Sn2TeO6 (P-31m)

Sn2TeO6 was modelled from Sn2TeS6 (P-31m) by replacing S by O.

Method
VASP relaxed the cell in r2SCAN+D3(BJ), with PBE PAW potentials (O, Sn_d, Te), a 520 eV cutoff, Gaussian smearing of 0.1 eV. That geometry also served for the hybrid HSE06+D3(BJ) (VASP) and TASK (VASP). A copy was also relaxed with rev-vdW-DF2 (VASP).

Computing times, on virtual CPUs of a shared Intel Xeon server
Method | k-points | One run
r2SCAN+D3(BJ) (VASP) | 5×5×5 | not given
rev-vdW-DF2 (VASP) | 5×5×5 | not given
r2SCAN (GPAW) | 5×5×5 | 5.6 min on 2 CPUs
TASK (VASP) | 5×5×5 | not given
HSE06+D3(BJ) (VASP) | 3×3×3 | not given
One run is the wall time to compute the 9-atom cell from scratch, at fixed geometry with those k-points, plus any analysis of its bands, orbitals and charges, which differs between methods.

A machine-learned potential finds that this structure, once disturbed, distorts and gains at least 21 meV per atom. Spin-orbit coupling is left out of the properties listed below, though the crystal holds Te. TASK is a meta-GGA for band gaps, whose exchange depends strongly on the kinetic energy density, with LDA correlation.

Properties
Property | r2SCAN+D3(BJ) | HSE06+D3(BJ) | rev-vdW-DF2 | TASK
Band gap (eV) | 2.15 | 2.84 | 1.96 | 2.62
Formation energy (eV/atom) | −1.345 | n/a | −1.343 | n/a
Volume per atom (Å³) | 13.90 | n/a | 14.24 | n/a
Bulk modulus (GPa) | 64 | n/a | 57 | n/a
Harmonic-mean electron mass (m_e) | 1.456 | n/a | n/a | 1.642
Harmonic-mean hole mass (m_e) | 3.11 | n/a | n/a | 3.40

In r2SCAN+D3(BJ) the gap is indirect; the valence edge is mainly O p and Te s; the conduction edge is mainly Te p and O p.

Structure
data_Sn2TeO6
_symmetry_space_group_name_H-M 'P-31m'
_symmetry_Int_Tables_number 162
_cell_length_a 5.681
_cell_length_b 5.681
_cell_length_c 4.477
_cell_angle_alpha 90
_cell_angle_beta 90
_cell_angle_gamma 120
loop_
_atom_site_label
_atom_site_fract_x
_atom_site_fract_y
_atom_site_fract_z
O1 0 0.3454 0.2187
Sn1 0.3333 0.6667 0
Te1 0 0 0

Sn has 6 O at 2.10 Å; Te has 6 O at 2.19 Å.